Relaxed structures: TiSiO4

One point defect at a time was put into TiSiO4: O vacancy (site 6 of 6); Ti vacancy (site 2 of 2). The perfect cell has 36 atoms. Its lattice was held, and the atoms relaxed.

A neutral O vacancy (site 6 of 6) in TiSiO4 (P2), 36-atom cell, relaxed in PBE:
35
Lattice="5.9211 -5.4082 0.0047 -5.9211 -5.4082 -0.0047 -0.0074 -5.4082 -9.377" pbc="T T T"
Si 2.985 -13.375 -9.343
O -3.939 -9.054 -8.646
O -2.126 -12.456 -8.545
O 2.032 -9.053 -8.368
O -2.256 -7.023 -8.21
O -0.11 -10.99 -7.587
O -0.091 -5.619 -7.535
Si -1.142 -12.216 -7.265
Ti -5.04 -9.517 -7.254
Ti 0.86 -9.534 -7.08
Si -1.13 -6.79 -7.054
O -0.275 -13.57 -6.96
O -0.286 -8.164 -6.782
O -2.023 -11.85 -5.936
O -4.069 -9.77 -5.742
O -1.895 -6.353 -5.675
O 1.783 -9.906 -5.547
Ti -2.941 -10.81 -4.76
Ti -2.977 -5.443 -4.535
O -1.822 -9.754 -3.8
O 2.048 -6.437 -3.584
O -1.883 -4.28 -3.56
O -3.951 -6.565 -3.493
O 0.181 -7.981 -2.458
Ti -0.878 -9.464 -2.266
Si -5.032 -7.014 -2.28
Si 1.165 -6.697 -2.231
Ti -0.764 -3.882 -2.218
O 0.031 -11.008 -1.964
O 0.321 -5.308 -1.925
O -4.056 -7.256 -0.952
O 2.163 -6.994 -0.975
O -2.048 -9.064 -0.929
O -1.728 -3.335 -0.793
Si 2.894 -2.699 -0.022

A neutral Ti vacancy (site 2 of 2) in TiSiO4 (P2), 36-atom cell, spin-polarized, relaxed in PBE:
{"group": "C2", "cell": {"a": 11.842, "b": 10.816, "c": 11.082, "beta": 122.21}, "sites": [["O", "4c", 0.0031, 0.9147, 0.6377], ["O", "4c", 0.0298, 0.399, 0.3917], ["O", "4c", 0.083, 0.9899, 0.1949], ["O", "4c", 0.0944, 0.4888, 0.2055], ["O", "4c", 0.1035, 0.7537, 0.2698], ["O", "4c", 0.11, 0.3374, 0.8868], ["O", "4c", 0.1361, 0.8522, 0.9129], ["O", "4c", 0.1366, 0.5642, 0.6275], ["O", "4c", 0.1401, 0.2526, 0.2929], ["O", "4c", 0.1485, 0.1043, 0.5873], ["O", "4c", 0.2157, 0.1665, 0.0908], ["O", "4c", 0.2197, 0.6705, 0.1059], ["Si", "4c", 0.0113, 0.8775, 0.2284], ["Si", "4c", 0.0386, 0.3696, 0.2483], ["Si", "4c", 0.2432, 0.2556, 0.9899], ["Ti", "2b", 0, 0.0082, 0.5], ["Ti", "4c", 0.1928, 0.6298, 0.2479], ["Ti", "4c", 0.2005, 0.1167, 0.2392]]}
